Relaxed structures: Sc5AgS8

In Sc5AgS8, every Ag atom was replaced by Cu or Au. Each began in the structure of Sc5AgS8, and the atoms and the lattice relaxed within its symmetry.

Sc5AgS8 (F-43m), relaxed in r2SCAN (our DFT code):
{"group": "F-43m", "cell": {"a": 10.73}, "sites": [["Ag", "4a", 0, 0, 0], ["S", "16e", 0.1173, 0.1173, 0.3827], ["S", "16e", 0.1346, 0.1346, 0.8654], ["Sc", "4c", 0.25, 0.25, 0.25], ["Sc", "16e", 0.1299, 0.1299, 0.6299]]}

Sc5AgS8 (F-43m), relaxed in LDA (VASP):
{"group": "F-43m", "cell": {"a": 10.518}, "sites": [["Ag", "4a", 0, 0, 0], ["S", "16e", 0.1169, 0.1169, 0.3831], ["S", "16e", 0.1333, 0.1333, 0.8667], ["Sc", "4c", 0.25, 0.25, 0.25], ["Sc", "16e", 0.1298, 0.1298, 0.6298]]}

Sc5AgS8 (F-43m), relaxed in r2SCAN+SOC (our DFT code):
{"group": "F-43m", "cell": {"a": 10.729}, "sites": [["Ag", "4a", 0, 0, 0], ["S", "16e", 0.1173, 0.1173, 0.3827], ["S", "16e", 0.1346, 0.1346, 0.8654], ["Sc", "4c", 0.25, 0.25, 0.25], ["Sc", "16e", 0.1299, 0.1299, 0.6299]]}

Sc5CuS8 (F-43m), relaxed in r2SCAN+SOC (our DFT code):
{"group": "F-43m", "cell": {"a": 10.575}, "sites": [["Cu", "4a", 0, 0, 0], ["S", "16e", 0.1168, 0.1168, 0.3832], ["S", "16e", 0.1285, 0.1285, 0.8715], ["Sc", "4c", 0.25, 0.25, 0.25], ["Sc", "16e", 0.1303, 0.1303, 0.6303]]}

Sc5AuS8 (F-43m), relaxed in PBEsol (our DFT code):
{"group": "F-43m", "cell": {"a": 10.592}, "sites": [["Au", "4a", 0, 0, 0], ["S", "16e", 0.1169, 0.1169, 0.3831], ["S", "16e", 0.133, 0.133, 0.867], ["Sc", "4c", 0.25, 0.25, 0.25], ["Sc", "16e", 0.1297, 0.1297, 0.6297]]}

Sc5AuS8 (F-43m), relaxed in LDA (VASP):
{"group": "F-43m", "cell": {"a": 10.506}, "sites": [["Au", "4a", 0, 0, 0], ["S", "16e", 0.1169, 0.1169, 0.3831], ["S", "16e", 0.1328, 0.1328, 0.8672], ["Sc", "4c", 0.25, 0.25, 0.25], ["Sc", "16e", 0.1296, 0.1296, 0.6296]]}

Sc5AuS8 (F-43m), relaxed in r2SCAN+SOC (our DFT code):
{"group": "F-43m", "cell": {"a": 10.695}, "sites": [["Au", "4a", 0, 0, 0], ["S", "16e", 0.1172, 0.1172, 0.3828], ["S", "16e", 0.1334, 0.1334, 0.8666], ["Sc", "4c", 0.25, 0.25, 0.25], ["Sc", "16e", 0.1297, 0.1297, 0.6297]]}

Sc5AuS8 (F-43m), held on the lattice of Sc5AgS8, relaxed in r2SCAN (our DFT code):
{"group": "F-43m", "cell": {"a": 10.731}, "sites": [["Au", "4a", 0, 0, 0], ["S", "16e", 0.1172, 0.1172, 0.3828], ["S", "16e", 0.1339, 0.1339, 0.8661], ["Sc", "4c", 0.25, 0.25, 0.25], ["Sc", "16e", 0.1297, 0.1297, 0.6297]]}

Sc5AuS8 (F-43m), held on the lattice of Sc5AgS8, relaxed in PBEsol (our DFT code):
{"group": "F-43m", "cell": {"a": 10.613}, "sites": [["Au", "4a", 0, 0, 0], ["S", "16e", 0.1169, 0.1169, 0.3831], ["S", "16e", 0.1331, 0.1331, 0.8669], ["Sc", "4c", 0.25, 0.25, 0.25], ["Sc", "16e", 0.1298, 0.1298, 0.6298]]}

Sc5AuS8 (F-43m), held on the lattice of Sc5AgS8, relaxed in r2SCAN+SOC (our DFT code):
{"group": "F-43m", "cell": {"a": 10.729}, "sites": [["Au", "4a", 0, 0, 0], ["S", "16e", 0.1172, 0.1172, 0.3828], ["S", "16e", 0.1336, 0.1336, 0.8664], ["Sc", "4c", 0.25, 0.25, 0.25], ["Sc", "16e", 0.1297, 0.1297, 0.6297]]}
